Tetragonal LaPd6Pb from first principles

This crystal was derived from LaPd6Bi (P4/mmm) by replacing Bi by Pb.

How was it computed?
VASP relaxed the cell in r2SCAN, with PBE PAW potentials (Pd, La, Pb_d), a 450 eV cutoff, Gaussian smearing of 0.1 eV. A copy was also relaxed with PBEsol (VASP), the machine-learned potential MACE-MPA-0 and OFR2 (VASP).

Computing times, on virtual CPUs of a shared Intel Xeon server
Method | k-points | One run
r2SCAN (VASP) | 9×9×5 | 3.4 min on 2 CPUs
PBEsol (VASP) | 9×9×5 | 2.6 min on 1 CPU
SCAN (VASP) | 9×9×5 | 6.9 min on 1 CPU
OFR2 (VASP) | 9×9×5 | 3.6 min on 1 CPU
HSE06 (VASP) | 8×8×4 | 33 min on 16 CPUs
MACE-MPA-0 | n/a | under 1 s on 1 CPU
One run is the wall time to compute the 8-atom cell from scratch, at fixed geometry with those k-points, plus any analysis of its bands, orbitals and charges, which differs between methods. HSE06 (VASP) takes its exact exchange from every second k-point along each axis.

OFR2 is an orbital-free form of r2SCAN, made for metals, which takes the density's Laplacian in place of the kinetic energy density. The density of states is a broadened average over interpolated bands, and can be 20% or more from the value at the Fermi level itself.

What does the calculation predict?
Formation energy (eV/atom): r2SCAN gives −0.557, PBEsol gives −0.523, MACE-MPA-0 gives −0.538, OFR2 gives −0.528
Volume per atom (Å³): r2SCAN gives 17.80, PBEsol gives 17.21, MACE-MPA-0 gives 18.26, OFR2 gives 17.34
Bulk modulus (GPa): r2SCAN gives 130, PBEsol gives 143, MACE-MPA-0 gives 118
Density of states at E_F (states/eV per atom): r2SCAN gives 0.25, PBEsol gives 0.26, OFR2 gives 0.26
Shear modulus (GPa): r2SCAN gives 46, PBEsol gives 52, MACE-MPA-0 gives 42
Debye temperature from elasticity (K): r2SCAN gives 255, PBEsol gives 270, MACE-MPA-0 gives 245
Highest phonon at Γ (cm⁻¹): PBEsol gives 170, MACE-MPA-0 gives 149

It has no band gap in r2SCAN, and the states at the Fermi level are mainly Pd d and Pd p. It has none in HSE06 either.

What is known of its stability?
At 0 K, PBEsol finds no imaginary vibration at the zone centre.

Where are the atoms?
The crystal is tetragonal (P4/mmm). Its primitive cell in extended XYZ format, in Å:
8
Lattice="4.1693 0 0 0 4.1693 0 0 0 8.1915" pbc="T T T"
Pd 2.085 2.085 0
Pd 2.085 2.085 4.096
Pd 0 2.085 2.121
Pd 0 2.085 6.07
Pd 2.085 0 2.121
Pd 2.085 0 6.07
La 0 0 0
Pb 0 0 4.096